Relaxed structures: Cu2HgGeS4

A uniaxial stress strained Cu2HgGeS4 along [100]. Positive strain is tensile. The atoms and the rest of the lattice relaxed, so that the only stress is the imposed one.

Cu2HgGeS4 (I-42m), relaxed in PBEsol+SOC (our DFT code):
{"group": "I-42m", "cell": {"a": 5.444, "c": 10.477}, "sites": [["Cu", "4d", 0, 0.5, 0.25], ["Ge", "2b", 0, 0, 0.5], ["Hg", "2a", 0, 0, 0], ["S", "8i", 0.2284, 0.2284, 0.6363]]}

Cu2HgGeS4 (I-42m), relaxed in r2SCAN+D3(BJ)+SOC (our DFT code):
{"group": "I-42m", "cell": {"a": 5.465, "c": 10.447}, "sites": [["Cu", "4d", 0, 0.5, 0.25], ["Ge", "2b", 0, 0, 0.5], ["Hg", "2a", 0, 0, 0], ["S", "8i", 0.2261, 0.2261, 0.6349]]}

Cu2HgGeS4 (I-42m), -2% uniaxial strain along [100], relaxed in HSE06 (our DFT code):
{"group": "I222", "cell": {"a": 5.409, "b": 5.564, "c": 10.681}, "sites": [["Cu", "4j", 0, 0.5, 0.2514], ["Ge", "2c", 0, 0, 0.5], ["Hg", "2a", 0, 0, 0], ["S", "8k", 0.2257, 0.2242, 0.6313]]}

Cu2HgGeS4 (I-42m), -2% uniaxial strain along [100], relaxed in PBEsol (Quantum ESPRESSO):
{"group": "I222", "cell": {"a": 5.349, "b": 5.503, "c": 10.533}, "sites": [["Cu", "4j", 0, 0.5, 0.2514], ["Ge", "2c", 0, 0, 0.5], ["Hg", "2a", 0, 0, 0], ["S", "8k", 0.2281, 0.2267, 0.6365]]}

Cu2HgGeS4 (I-42m), -2% uniaxial strain along [100], relaxed in r2SCAN (our DFT code):
{"group": "I222", "cell": {"a": 5.397, "b": 5.552, "c": 10.578}, "sites": [["Cu", "4j", 0, 0.5, 0.2515], ["Ge", "2c", 0, 0, 0.5], ["Hg", "2a", 0, 0, 0], ["S", "8k", 0.226, 0.2246, 0.6348]]}

Cu2HgGeS4 (I-42m), -2% uniaxial strain along [100], relaxed in PBEsol+SOC (our DFT code):
{"group": "I222", "cell": {"a": 5.335, "b": 5.489, "c": 10.56}, "sites": [["Cu", "4j", 0, 0.5, 0.2515], ["Ge", "2c", 0, 0, 0.5], ["Hg", "2a", 0, 0, 0], ["S", "8k", 0.2292, 0.2278, 0.6361]]}

Cu2HgGeS4 (I-42m), -2% uniaxial strain along [100], relaxed in r2SCAN+D3(BJ)+SOC (our DFT code):
{"group": "I222", "cell": {"a": 5.356, "b": 5.511, "c": 10.531}, "sites": [["Cu", "4j", 0, 0.5, 0.2517], ["Ge", "2c", 0, 0, 0.5], ["Hg", "2a", 0, 0, 0], ["S", "8k", 0.227, 0.2255, 0.6347]]}

Cu2HgGeS4 (I-42m), -1% uniaxial strain along [100], relaxed in HSE06 (our DFT code):
{"group": "I222", "cell": {"a": 5.464, "b": 5.542, "c": 10.64}, "sites": [["Cu", "4j", 0, 0.5, 0.2507], ["Ge", "2c", 0, 0, 0.5], ["Hg", "2a", 0, 0, 0], ["S", "8k", 0.2252, 0.2245, 0.6314]]}

Cu2HgGeS4 (I-42m), -1% uniaxial strain along [100], relaxed in PBEsol (Quantum ESPRESSO):
{"group": "I222", "cell": {"a": 5.404, "b": 5.48, "c": 10.489}, "sites": [["Cu", "4j", 0, 0.5, 0.2507], ["Ge", "2c", 0, 0, 0.5], ["Hg", "2a", 0, 0, 0], ["S", "8k", 0.2277, 0.227, 0.6367]]}

Cu2HgGeS4 (I-42m), -1% uniaxial strain along [100], relaxed in r2SCAN (our DFT code):
{"group": "I222", "cell": {"a": 5.452, "b": 5.53, "c": 10.536}, "sites": [["Cu", "4j", 0, 0.5, 0.2508], ["Ge", "2c", 0, 0, 0.5], ["Hg", "2a", 0, 0, 0], ["S", "8k", 0.2255, 0.2248, 0.6349]]}

Cu2HgGeS4 (I-42m), -1% uniaxial strain along [100], relaxed in PBEsol+SOC (our DFT code):
{"group": "I222", "cell": {"a": 5.39, "b": 5.466, "c": 10.519}, "sites": [["Cu", "4j", 0, 0.5, 0.2508], ["Ge", "2c", 0, 0, 0.5], ["Hg", "2a", 0, 0, 0], ["S", "8k", 0.2288, 0.2281, 0.6362]]}

Cu2HgGeS4 (I-42m), -1% uniaxial strain along [100], relaxed in r2SCAN+D3(BJ)+SOC (our DFT code):
{"group": "I222", "cell": {"a": 5.41, "b": 5.488, "c": 10.489}, "sites": [["Cu", "4j", 0, 0.5, 0.2508], ["Ge", "2c", 0, 0, 0.5], ["Hg", "2a", 0, 0, 0], ["S", "8k", 0.2266, 0.2258, 0.6348]]}

Cu2HgGeS4 (I-42m), +1% uniaxial strain along [100], relaxed in HSE06 (our DFT code):
{"group": "I222", "cell": {"a": 5.496, "b": 5.574, "c": 10.56}, "sites": [["Cu", "4j", 0, 0.5, 0.2507], ["Ge", "2c", 0, 0, 0.5], ["Hg", "2a", 0, 0, 0], ["S", "8k", 0.225, 0.2243, 0.3684]]}

Cu2HgGeS4 (I-42m), +1% uniaxial strain along [100], relaxed in PBEsol (Quantum ESPRESSO):
{"group": "I222", "cell": {"a": 5.436, "b": 5.513, "c": 10.405}, "sites": [["Cu", "4j", 0, 0.5, 0.2507], ["Ge", "2c", 0, 0, 0.5], ["Hg", "2a", 0, 0, 0], ["S", "8k", 0.2276, 0.2268, 0.3631]]}

Cu2HgGeS4 (I-42m), +1% uniaxial strain along [100], relaxed in r2SCAN (our DFT code):
{"group": "I222", "cell": {"a": 5.485, "b": 5.562, "c": 10.453}, "sites": [["Cu", "4j", 0, 0.5, 0.2508], ["Ge", "2c", 0, 0, 0.5], ["Hg", "2a", 0, 0, 0], ["S", "8k", 0.2254, 0.2246, 0.3649]]}

Cu2HgGeS4 (I-42m), +1% uniaxial strain along [100], relaxed in PBEsol+SOC (our DFT code):
{"group": "I222", "cell": {"a": 5.422, "b": 5.499, "c": 10.435}, "sites": [["Cu", "4j", 0, 0.5, 0.2507], ["Ge", "2c", 0, 0, 0.5], ["Hg", "2a", 0, 0, 0], ["S", "8k", 0.2287, 0.228, 0.3635]]}

Cu2HgGeS4 (I-42m), +1% uniaxial strain along [100], relaxed in r2SCAN+D3(BJ)+SOC (our DFT code):
{"group": "I222", "cell": {"a": 5.442, "b": 5.52, "c": 10.406}, "sites": [["Cu", "4j", 0, 0.5, 0.2508], ["Ge", "2c", 0, 0, 0.5], ["Hg", "2a", 0, 0, 0], ["S", "8k", 0.2264, 0.2256, 0.365]]}

Cu2HgGeS4 (I-42m), +2% uniaxial strain along [100], relaxed in HSE06 (our DFT code):
{"group": "I222", "cell": {"a": 5.475, "b": 5.629, "c": 10.52}, "sites": [["Cu", "4j", 0, 0.5, 0.2514], ["Ge", "2c", 0, 0, 0.5], ["Hg", "2a", 0, 0, 0], ["S", "8k", 0.2253, 0.2239, 0.3683]]}

Cu2HgGeS4 (I-42m), +2% uniaxial strain along [100], relaxed in PBEsol (Quantum ESPRESSO):
{"group": "I222", "cell": {"a": 5.414, "b": 5.567, "c": 10.363}, "sites": [["Cu", "4j", 0, 0.5, 0.2515], ["Ge", "2c", 0, 0, 0.5], ["Hg", "2a", 0, 0, 0], ["S", "8k", 0.2278, 0.2264, 0.363]]}

Cu2HgGeS4 (I-42m), +2% uniaxial strain along [100], relaxed in r2SCAN (our DFT code):
{"group": "I222", "cell": {"a": 5.464, "b": 5.617, "c": 10.41}, "sites": [["Cu", "4j", 0, 0.5, 0.2515], ["Ge", "2c", 0, 0, 0.5], ["Hg", "2a", 0, 0, 0], ["S", "8k", 0.2256, 0.2242, 0.3647]]}

Cu2HgGeS4 (I-42m), +2% uniaxial strain along [100], relaxed in PBEsol+SOC (our DFT code):
{"group": "I222", "cell": {"a": 5.4, "b": 5.553, "c": 10.394}, "sites": [["Cu", "4j", 0, 0.5, 0.2515], ["Ge", "2c", 0, 0, 0.5], ["Hg", "2a", 0, 0, 0], ["S", "8k", 0.2289, 0.2275, 0.3634]]}

Cu2HgGeS4 (I-42m), +2% uniaxial strain along [100], relaxed in r2SCAN+D3(BJ)+SOC (our DFT code):
{"group": "I222", "cell": {"a": 5.42, "b": 5.574, "c": 10.364}, "sites": [["Cu", "4j", 0, 0.5, 0.2516], ["Ge", "2c", 0, 0, 0.5], ["Hg", "2a", 0, 0, 0], ["S", "8k", 0.2267, 0.2251, 0.3649]]}

Cu2HgGeS4 (I-42m), +2% uniaxial strain along [100], other dimensions held, relaxed in HSE06 (our DFT code):
{"group": "I222", "cell": {"a": 5.519, "b": 5.629, "c": 10.6}, "sites": [["Cu", "4j", 0, 0.5, 0.2509], ["Ge", "2c", 0, 0, 0.5], ["Hg", "2a", 0, 0, 0], ["S", "8k", 0.2248, 0.2239, 0.3688]]}

Cu2HgGeS4 (I-42m), +2% uniaxial strain along [100], other dimensions held, relaxed in PBEsol (Quantum ESPRESSO):
{"group": "I222", "cell": {"a": 5.458, "b": 5.567, "c": 10.447}, "sites": [["Cu", "4j", 0, 0.5, 0.251], ["Ge", "2c", 0, 0, 0.5], ["Hg", "2a", 0, 0, 0], ["S", "8k", 0.2275, 0.2265, 0.3632]]}

Cu2HgGeS4 (I-42m), +2% uniaxial strain along [100], other dimensions held, relaxed in r2SCAN (our DFT code):
{"group": "I222", "cell": {"a": 5.507, "b": 5.617, "c": 10.495}, "sites": [["Cu", "4j", 0, 0.5, 0.251], ["Ge", "2c", 0, 0, 0.5], ["Hg", "2a", 0, 0, 0], ["S", "8k", 0.2252, 0.2242, 0.3651]]}

Cu2HgGeS4 (I-42m), +2% uniaxial strain along [100], other dimensions held, relaxed in PBEsol+SOC (our DFT code):
{"group": "I222", "cell": {"a": 5.444, "b": 5.553, "c": 10.476}, "sites": [["Cu", "4j", 0, 0.5, 0.2509], ["Ge", "2c", 0, 0, 0.5], ["Hg", "2a", 0, 0, 0], ["S", "8k", 0.2286, 0.2277, 0.3636]]}

Cu2HgGeS4 (I-42m), +2% uniaxial strain along [100], other dimensions held, relaxed in r2SCAN+D3(BJ)+SOC (our DFT code):
{"group": "I222", "cell": {"a": 5.465, "b": 5.574, "c": 10.447}, "sites": [["Cu", "4j", 0, 0.5, 0.2511], ["Ge", "2c", 0, 0, 0.5], ["Hg", "2a", 0, 0, 0], ["S", "8k", 0.2262, 0.2252, 0.3652]]}
